Relaxed structures: Rb2AuCuSe2

In Rb2AuCuSe2, every Rb atom was replaced by Na or K. Each began in the structure of Rb2AuCuSe2, and the atoms and the lattice relaxed within its symmetry.

Rb2AuCuSe2 (C2/m), relaxed in PBEsol (Quantum ESPRESSO):
{"group": "C2/m", "cell": {"a": 15.072, "b": 5.079, "c": 5.225, "beta": 90.82}, "sites": [["Au", "2c", 0, 0, 0.5], ["Cu", "2a", 0, 0, 0], ["Rb", "4i", 0.1435, 0.5, 0.7345], ["Se", "4i", 0.1301, 0, 0.2239]]}

Rb2AuCuSe2 (C2/m), relaxed in SG4 (VASP):
{"group": "C2/m", "cell": {"a": 15.182, "b": 5.142, "c": 5.245, "beta": 90.68}, "sites": [["Au", "2c", 0, 0, 0.5], ["Cu", "2a", 0, 0, 0], ["Rb", "4i", 0.1426, 0.5, 0.7359], ["Se", "4i", 0.129, 0, 0.2245]]}

Rb2AuCuSe2 (C2/m), relaxed in LDA (SIESTA):
{"group": "C2/m", "cell": {"a": 14.915, "b": 4.881, "c": 5.131, "beta": 90.23}, "sites": [["Au", "2c", 0, 0, 0.5], ["Cu", "2a", 0, 0, 0], ["Rb", "4i", 0.1437, 0.5, 0.7261], ["Se", "4i", 0.1345, 0, 0.2161]]}

Na2AuCuSe2 (C2/m), unstable to distortion according to a learned potential, relaxed in PBEsol (Quantum ESPRESSO):
{"group": "C2/m", "cell": {"a": 13.862, "b": 4.27, "c": 5.064, "beta": 90.08}, "sites": [["Au", "2c", 0, 0, 0.5], ["Cu", "2a", 0, 0, 0], ["Na", "4i", 0.1457, 0.5, 0.2568], ["Se", "4i", 0.1433, 0, 0.7858]]}

Na2AuCuSe2 (C2/m), unstable to distortion according to a learned potential, relaxed in SG4 (VASP):
{"group": "C2/m", "cell": {"a": 13.926, "b": 4.285, "c": 5.074, "beta": 90.19}, "sites": [["Au", "2c", 0, 0, 0.5], ["Cu", "2a", 0, 0, 0], ["Na", "4i", 0.1457, 0.5, 0.2527], ["Se", "4i", 0.1426, 0, 0.785]]}

Na2AuCuSe2 (C2/m), unstable to distortion according to a learned potential, relaxed in LDA (SIESTA):
{"group": "C2/m", "cell": {"a": 13.807, "b": 4.07, "c": 4.978, "beta": 90.55}, "sites": [["Au", "2c", 0, 0, 0.5], ["Cu", "2a", 0, 0, 0], ["Na", "4i", 0.1463, 0.5, 0.2741], ["Se", "4i", 0.1473, 0, 0.7941]]}

K2AuCuSe2 (C2/m), relaxed in PBEsol (Quantum ESPRESSO) (doubtful):
{"group": "C2/m", "cell": {"a": 14.722, "b": 4.796, "c": 5.16, "beta": 90.69}, "sites": [["Au", "2c", 0, 0, 0.5], ["Cu", "2a", 0, 0, 0], ["K", "4i", 0.145, 0.5, 0.7341], ["Se", "4i", 0.1339, 0, 0.2222]]}

K2AuCuSe2 (C2/m), relaxed in SG4 (VASP):
{"group": "C2/m", "cell": {"a": 14.843, "b": 4.878, "c": 5.184, "beta": 90.57}, "sites": [["Au", "2c", 0, 0, 0.5], ["Cu", "2a", 0, 0, 0], ["K", "4i", 0.144, 0.5, 0.7363], ["Se", "4i", 0.1327, 0, 0.223]]}

K2AuCuSe2 (C2/m), relaxed in LDA (SIESTA):
{"group": "C2/m", "cell": {"a": 14.617, "b": 4.581, "c": 5.076, "beta": 90.2}, "sites": [["Au", "2c", 0, 0, 0.5], ["Cu", "2a", 0, 0, 0], ["K", "4i", 0.146, 0.5, 0.727], ["Se", "4i", 0.1379, 0, 0.2152]]}

K2AuCuSe2 (C2/m), held on the lattice of Rb2AuCuSe2, relaxed in PBEsol (Quantum ESPRESSO):
{"group": "C2/m", "cell": {"a": 15.071, "b": 5.079, "c": 5.225, "beta": 90.81}, "sites": [["Au", "2c", 0, 0, 0.5], ["Cu", "2a", 0, 0, 0], ["K", "4i", 0.1423, 0.5, 0.738], ["Se", "4i", 0.1305, 0, 0.2238]]}

K2AuCuSe2 (C2/m), held on the lattice of Rb2AuCuSe2, relaxed in SG4 (VASP):
{"group": "C2/m", "cell": {"a": 15.188, "b": 5.141, "c": 5.245, "beta": 90.7}, "sites": [["Au", "2c", 0, 0, 0.5], ["Cu", "2a", 0, 0, 0], ["K", "4i", 0.1407, 0.5, 0.741], ["Se", "4i", 0.1293, 0, 0.2245]]}

K2AuCuSe2 (C2/m), held on the lattice of Rb2AuCuSe2, relaxed in LDA (SIESTA):
{"group": "C2/m", "cell": {"a": 14.914, "b": 4.88, "c": 5.132, "beta": 90.23}, "sites": [["Au", "2c", 0, 0, 0.5], ["Cu", "2a", 0, 0, 0], ["K", "4i", 0.1427, 0.5, 0.7307], ["Se", "4i", 0.1351, 0, 0.2163]]}
